Relaxed structures: Sc2AsSe

In Sc2AsSe, a fraction x of the As atoms was replaced by P. Every composition used one cell of 16 atoms with 4 of these sites, and the atoms and the lattice relaxed.

Sc2AsSe (R-3m), relaxed in PBEsol:
{"group": "R-3m", "cell": {"a": 3.818, "c": 18.804}, "sites": [["As", "3a", 0, 0, 0], ["Sc", "6c", 0, 0, 0.254], ["Se", "3b", 0, 0, 0.5]]}

Sc2AsSe (R-3m), relaxed in HSE06:
{"group": "R-3m", "cell": {"a": 3.851, "c": 19.003}, "sites": [["As", "3a", 0, 0, 0], ["Sc", "6c", 0, 0, 0.2549], ["Se", "3b", 0, 0, 0.5]]}

Sc8As3PSe4 (R-3m), relaxed in PBEsol:
{"group": "R-3m", "cell": {"a": 7.601, "c": 18.771}, "sites": [["As", "9e", 0, 0.5, 0], ["P", "3a", 0, 0, 0], ["Sc", "6c", 0, 0, 0.254], ["Sc", "18h", 0.0065, 0.5033, 0.7446], ["Se", "3b", 0, 0, 0.5], ["Se", "9d", 0, 0.5, 0.5]]}

Sc8As3PSe4 (R-3m), relaxed in HSE06:
{"group": "R-3m", "cell": {"a": 7.665, "c": 18.97}, "sites": [["As", "9e", 0, 0.5, 0], ["P", "3a", 0, 0, 0], ["Sc", "6c", 0, 0, 0.2549], ["Sc", "18h", 0.0068, 0.5034, 0.7437], ["Se", "3b", 0, 0, 0.5], ["Se", "9d", 0, 0.5, 0.5]]}

Sc4AsPSe2 (P2/m), relaxed in r2SCAN:
{"group": "P2/m", "cell": {"a": 6.632, "b": 3.824, "c": 6.701, "beta": 109.22}, "sites": [["As", "1e", 0.5, 0.5, 0], ["P", "1a", 0, 0, 0], ["Sc", "2m", 0.2498, 0, 0.768], ["Sc", "2n", 0.2368, 0.5, 0.2284], ["Se", "1f", 0, 0.5, 0.5], ["Se", "1g", 0.5, 0, 0.5]]}

Sc4AsPSe2 (P2/m), relaxed in PBEsol:
{"group": "P2/m", "cell": {"a": 6.557, "b": 3.779, "c": 6.616, "beta": 109.23}, "sites": [["As", "1e", 0.5, 0.5, 0], ["P", "1a", 0, 0, 0], ["Sc", "2m", 0.2489, 0, 0.7659], ["Sc", "2n", 0.2372, 0.5, 0.2302], ["Se", "1f", 0, 0.5, 0.5], ["Se", "1g", 0.5, 0, 0.5]]}

Sc4AsPSe2 (P2/m), relaxed in HSE06:
{"group": "P2/m", "cell": {"a": 6.611, "b": 3.811, "c": 6.684, "beta": 109.2}, "sites": [["As", "1e", 0.5, 0.5, 0], ["P", "1a", 0, 0, 0], ["Sc", "2m", 0.2496, 0, 0.7685], ["Sc", "2n", 0.2362, 0.5, 0.2276], ["Se", "1f", 0, 0.5, 0.5], ["Se", "1g", 0.5, 0, 0.5]]}

Sc8AsP3Se4 (R-3m), relaxed in PBEsol:
{"group": "R-3m", "cell": {"a": 7.527, "c": 18.717}, "sites": [["As", "3a", 0, 0, 0], ["P", "9e", 0, 0.5, 0], ["Sc", "6c", 0, 0, 0.2577], ["Sc", "18h", 0.006, 0.503, 0.2565], ["Se", "3b", 0, 0, 0.5], ["Se", "9d", 0, 0.5, 0.5]]}

Sc8AsP3Se4 (R-3m), relaxed in HSE06:
{"group": "R-3m", "cell": {"a": 7.59, "c": 18.904}, "sites": [["As", "3a", 0, 0, 0], ["P", "9e", 0, 0.5, 0], ["Sc", "6c", 0, 0, 0.2585], ["Sc", "18h", 0.0062, 0.5031, 0.2573], ["Se", "3b", 0, 0, 0.5], ["Se", "9d", 0, 0.5, 0.5]]}

Sc2PSe (R-3m), relaxed in PBEsol:
{"group": "R-3m", "cell": {"a": 3.744, "c": 18.691}, "sites": [["P", "3a", 0, 0, 0], ["Sc", "6c", 0, 0, 0.2576], ["Se", "3b", 0, 0, 0.5]]}

Sc2PSe (R-3m), relaxed in HSE06:
{"group": "R-3m", "cell": {"a": 3.775, "c": 18.87}, "sites": [["P", "3a", 0, 0, 0], ["Sc", "6c", 0, 0, 0.2583], ["Se", "3b", 0, 0, 0.5]]}
